Tetragonal In2AlPSb2 from first principles

In2AlPSb2 was built from In2AlAsSb2 (I-4m2; itself made from InSb by substitution) by replacing As by P.

Structure relaxed by PBEsol in the program VASP. Also run on that structure: the hybrid HSE06@PBE (GPAW). Relaxed separately: the machine-learned potential PET-MAD-S 1.6.

Computing times, on virtual CPUs of a shared server
Method | k-points | One run
PBEsol (VASP) | 8×8×8 | not given
r2SCAN (VASP) | 8×8×8 | not given
HSE06@PBE (GPAW) | 5×5×5 | 20 min on 8 CPUs
PET-MAD-S 1.6 | n/a | under 1 s on 1 CPU
One run is the wall time to compute the 6-atom cell from scratch, at fixed geometry with those k-points, plus any analysis of its bands, orbitals and charges, which differs between methods.

The formation energy's elemental references include orthorhombic P. The hardness isn't simulated, but is estimated as 0.151 times the shear modulus, by Teter's empirical rule. In tests on known covalent crystals, that was typically within 20% of the measured hardness, and at times 50% off. It leaves out the hardening of real samples by alloying, dopants and other defects.

The crystal is tetragonal (I-4m2). Its primitive cell in POSCAR format:
In2AlPSb2
1.0
0 -4.3698 0
-4.3698 0 0
2.1849 -2.1849 -9.2945
Al P In Sb
1 1 2 2
Direct
0.5 0.5 0
0.75 0.75 0.5
0.8252 0.1748 0.3496
0.1748 0.8252 0.6504
0.0818 0.4182 0.8363
0.4182 0.0818 0.1637

Al has 4 Sb at 2.66 Å; In has 2 P at 2.59 and 2 Sb at 2.79 Å.

Property | Method and value
Band gap (eV) | PBEsol gives 0.20, HSE06@PBE gives 0.82
Formation energy (eV/atom) | PBEsol gives −0.101, PET-MAD-S 1.6 gives −0.255
Volume per atom (Å³) | PBEsol gives 29.58, PET-MAD-S 1.6 gives 29.86
Bulk modulus (GPa) | PBEsol gives 53, PET-MAD-S 1.6 gives 51
Vickers hardness estimate (GPa) | PBEsol gives 4.0, PET-MAD-S 1.6 gives 3.7

The PBEsol gap is so narrow that the bands may be crossed or inverted.

At 0 K, PBEsol finds no imaginary vibration at the zone centre.